Crystal record: NiPtCu6 (P4/nmm)

NiPtCu6 was modelled from PtCu3 (I4/mmm) by making a 2 + 2 superlattice of Pt and Ni (001) planes.

Method
We optimised the atoms and lattice with plane-wave r2SCAN in VASP, keeping the symmetry. We then ran all-electron PBEsol (FLEUR) on the result.

Computing times, on virtual CPUs of a shared Intel Xeon server
Method | k-points | One run
r2SCAN (VASP) | 9×9×2 | not given
PBEsol (FLEUR) | 9×9×2 | 9.4 min on 4 CPUs
One run is the wall time to compute the 16-atom cell from scratch, at fixed geometry with those k-points, plus any analysis of its bands, orbitals and charges, which differs between methods.

The properties listed below are for a state with no moment on Ni. Optical values are for the mean permittivity over polarisations, from direct transitions, broadened by 0.1 eV or more, and lack excitons, local fields and phonons. They have a k-mesh of their own (12×12×4), which can leave them a few per cent off. Free electrons have Gaussian fillings of 0.2 eV here, and an assumed damping of 0.1 eV. In tests on known metals, the reflectance of orange or red light was typically 5 points off, but up to 30 in coloured ones such as copper and gold. In tests on known crystals, the index and extinction at 193 nm were typically 0.1 off, and at times 0.6. The density of states is a broadened average over interpolated bands, and can be 20% or more from the value at the Fermi level itself.

Structure
The crystal is tetragonal (P4/nmm). Its primitive cell in extended XYZ format, in Å:
16
Lattice="3.6747 0 0 0 3.6747 0 0 0 14.0546" pbc="T T T"
Cu 1.837 0 0.169
Cu 0 1.837 6.859
Cu 0 1.837 0.169
Cu 1.837 0 6.859
Cu 1.837 0 3.514
Cu 0 1.837 10.541
Cu 0 1.837 3.514
Cu 1.837 0 10.541
Cu 0 0 5.181
Cu 1.837 1.837 12.375
Cu 1.837 1.837 1.846
Cu 0 0 8.707
Ni 0 0 1.848
Ni 1.837 1.837 5.179
Pt 1.837 1.837 8.695
Pt 0 0 12.387

Properties
Property | r2SCAN | PBEsol
Formation energy (eV/atom) | −0.064 | n/a
Volume per atom (Å³) | 11.86 | n/a
Reflectance at 589 nm (%) | 66.2 | n/a
Refractive index at 589 nm | 2.16 | n/a
Extinction coefficient at 193 nm | 1.81 | n/a
Density of states within 0.4 eV of E_F (states/eV per atom) | 0.38 | 0.44

It has no band gap in r2SCAN, and the states at the Fermi level are mainly Cu d and Ni d.